Relaxed structures: CaAl2

In CaAl2, every Al atom was replaced by Li, Zn or Sn. Each began in the structure of CaAl2, and the atoms and the lattice relaxed within its symmetry.

CaAl2 (Fd-3m), relaxed in MS-PBEl (VASP):
{"group": "Fd-3m", "origin": 2, "cell": {"a": 8.062}, "sites": [["Al", "16d", 0, 0, 0.5], ["Ca", "8a", 0.125, 0.125, 0.125]]}

CaAl2 (Fd-3m), relaxed in r2SCAN+SOC (our DFT code):
{"group": "Fd-3m", "origin": 2, "cell": {"a": 7.979}, "sites": [["Al", "16d", 0, 0, 0.5], ["Ca", "8a", 0.125, 0.125, 0.125]]}

CaAl2 (Fd-3m), relaxed in HSE06 (our DFT code):
{"group": "Fd-3m", "origin": 2, "cell": {"a": 8.016}, "sites": [["Al", "16d", 0, 0, 0.5], ["Ca", "8a", 0.125, 0.125, 0.125]]}

CaAl2 (Fd-3m), relaxed in HSE12s (our DFT code):
{"group": "Fd-3m", "origin": 2, "cell": {"a": 8.02}, "sites": [["Al", "16d", 0, 0, 0.5], ["Ca", "8a", 0.125, 0.125, 0.125]]}

CaLi2 (Fd-3m), relaxed in r2SCAN (our DFT code):
{"group": "Fd-3m", "origin": 2, "cell": {"a": 8.807}, "sites": [["Ca", "8a", 0.125, 0.125, 0.125], ["Li", "16d", 0, 0, 0.5]]}

CaLi2 (Fd-3m), relaxed in r2SCAN+SOC (our DFT code):
{"group": "Fd-3m", "origin": 2, "cell": {"a": 8.807}, "sites": [["Ca", "8a", 0.125, 0.125, 0.125], ["Li", "16d", 0, 0, 0.5]]}

CaLi2 (Fd-3m), relaxed in HSE06 (our DFT code):
{"group": "Fd-3m", "origin": 2, "cell": {"a": 8.823}, "sites": [["Ca", "8a", 0.125, 0.125, 0.125], ["Li", "16d", 0, 0, 0.5]]}

CaLi2 (Fd-3m), relaxed in HSE12s (our DFT code):
{"group": "Fd-3m", "origin": 2, "cell": {"a": 8.852}, "sites": [["Ca", "8a", 0.125, 0.125, 0.125], ["Li", "16d", 0, 0, 0.5]]}

CaLi2 (Fd-3m), relaxed in AM05 (SIESTA):
{"group": "Fd-3m", "origin": 2, "cell": {"a": 8.701}, "sites": [["Ca", "8a", 0.125, 0.125, 0.125], ["Li", "16d", 0, 0, 0.5]]}

CaZn2 (Fd-3m), relaxed in r2SCAN (our DFT code):
{"group": "Fd-3m", "origin": 2, "cell": {"a": 7.772}, "sites": [["Ca", "8a", 0.125, 0.125, 0.125], ["Zn", "16d", 0, 0, 0.5]]}

CaZn2 (Fd-3m), relaxed in PBEsol (our DFT code):
{"group": "Fd-3m", "origin": 2, "cell": {"a": 7.708}, "sites": [["Ca", "8a", 0.125, 0.125, 0.125], ["Zn", "16d", 0, 0, 0.5]]}

CaZn2 (Fd-3m), relaxed in LDA (VASP):
{"group": "Fd-3m", "origin": 2, "cell": {"a": 7.587}, "sites": [["Ca", "8a", 0.125, 0.125, 0.125], ["Zn", "16d", 0, 0, 0.5]]}

CaZn2 (Fd-3m), relaxed in MS-PBEl (VASP):
{"group": "Fd-3m", "origin": 2, "cell": {"a": 7.827}, "sites": [["Ca", "8a", 0.125, 0.125, 0.125], ["Zn", "16d", 0, 0, 0.5]]}

CaZn2 (Fd-3m), relaxed in r2SCAN+SOC (our DFT code):
{"group": "Fd-3m", "origin": 2, "cell": {"a": 7.772}, "sites": [["Ca", "8a", 0.125, 0.125, 0.125], ["Zn", "16d", 0, 0, 0.5]]}

CaZn2 (Fd-3m), relaxed in HSE06 (our DFT code):
{"group": "Fd-3m", "origin": 2, "cell": {"a": 7.925}, "sites": [["Ca", "8a", 0.125, 0.125, 0.125], ["Zn", "16d", 0, 0, 0.5]]}

CaZn2 (Fd-3m), relaxed in HSE12s (our DFT code):
{"group": "Fd-3m", "origin": 2, "cell": {"a": 7.973}, "sites": [["Ca", "8a", 0.125, 0.125, 0.125], ["Zn", "16d", 0, 0, 0.5]]}

CaZn2 (Fd-3m), relaxed in AM05 (SIESTA):
{"group": "Fd-3m", "origin": 2, "cell": {"a": 7.623}, "sites": [["Ca", "8a", 0.125, 0.125, 0.125], ["Zn", "16d", 0, 0, 0.5]]}

CaSn2 (Fd-3m), unstable to distortion according to a learned potential, relaxed in r2SCAN (our DFT code):
{"group": "Fd-3m", "origin": 2, "cell": {"a": 8.828}, "sites": [["Ca", "8a", 0.125, 0.125, 0.125], ["Sn", "16d", 0, 0, 0.5]]}

CaSn2 (Fd-3m), unstable to distortion according to a learned potential, relaxed in PBEsol (our DFT code):
{"group": "Fd-3m", "origin": 2, "cell": {"a": 8.761}, "sites": [["Ca", "8a", 0.125, 0.125, 0.125], ["Sn", "16d", 0, 0, 0.5]]}

CaSn2 (Fd-3m), unstable to distortion according to a learned potential, relaxed in LDA (VASP):
{"group": "Fd-3m", "origin": 2, "cell": {"a": 8.656}, "sites": [["Ca", "8a", 0.125, 0.125, 0.125], ["Sn", "16d", 0, 0, 0.5]]}

CaSn2 (Fd-3m), unstable to distortion according to a learned potential, relaxed in r2SCAN+SOC (our DFT code):
{"group": "Fd-3m", "origin": 2, "cell": {"a": 8.826}, "sites": [["Ca", "8a", 0.125, 0.125, 0.125], ["Sn", "16d", 0, 0, 0.5]]}

CaSn2 (Fd-3m), unstable to distortion according to a learned potential, relaxed in HSE06 (our DFT code):
{"group": "Fd-3m", "origin": 2, "cell": {"a": 8.851}, "sites": [["Ca", "8a", 0.125, 0.125, 0.125], ["Sn", "16d", 0, 0, 0.5]]}

CaSn2 (Fd-3m), unstable to distortion according to a learned potential, relaxed in HSE12s (our DFT code):
{"group": "Fd-3m", "origin": 2, "cell": {"a": 8.856}, "sites": [["Ca", "8a", 0.125, 0.125, 0.125], ["Sn", "16d", 0, 0, 0.5]]}

CaSn2 (Fd-3m), unstable to distortion according to a learned potential, relaxed in AM05 (SIESTA):
{"group": "Fd-3m", "origin": 2, "cell": {"a": 8.808}, "sites": [["Ca", "8a", 0.125, 0.125, 0.125], ["Sn", "16d", 0, 0, 0.5]]}

CaLi2 (Fd-3m), held on the lattice of CaAl2, relaxed in r2SCAN (our DFT code):
{"group": "Fd-3m", "origin": 2, "cell": {"a": 7.979}, "sites": [["Ca", "8a", 0.125, 0.125, 0.125], ["Li", "16d", 0, 0, 0.5]]}

CaLi2 (Fd-3m), held on the lattice of CaAl2, relaxed in PBEsol (our DFT code):
{"group": "Fd-3m", "origin": 2, "cell": {"a": 7.938}, "sites": [["Ca", "8a", 0.125, 0.125, 0.125], ["Li", "16d", 0, 0, 0.5]]}

CaLi2 (Fd-3m), held on the lattice of CaAl2, relaxed in LDA (VASP):
{"group": "Fd-3m", "origin": 2, "cell": {"a": 7.861}, "sites": [["Ca", "8a", 0.125, 0.125, 0.125], ["Li", "16d", 0, 0, 0.5]]}

CaLi2 (Fd-3m), held on the lattice of CaAl2, relaxed in r2SCAN+SOC (our DFT code):
{"group": "Fd-3m", "origin": 2, "cell": {"a": 7.979}, "sites": [["Ca", "8a", 0.125, 0.125, 0.125], ["Li", "16d", 0, 0, 0.5]]}

CaLi2 (Fd-3m), held on the lattice of CaAl2, relaxed in HSE06 (our DFT code):
{"group": "Fd-3m", "origin": 2, "cell": {"a": 8.016}, "sites": [["Ca", "8a", 0.125, 0.125, 0.125], ["Li", "16d", 0, 0, 0.5]]}

CaLi2 (Fd-3m), held on the lattice of CaAl2, relaxed in HSE12s (our DFT code):
{"group": "Fd-3m", "origin": 2, "cell": {"a": 8.02}, "sites": [["Ca", "8a", 0.125, 0.125, 0.125], ["Li", "16d", 0, 0, 0.5]]}

CaLi2 (Fd-3m), held on the lattice of CaAl2, relaxed in AM05 (SIESTA):
{"group": "Fd-3m", "origin": 2, "cell": {"a": 7.927}, "sites": [["Ca", "8a", 0.125, 0.125, 0.125], ["Li", "16d", 0, 0, 0.5]]}
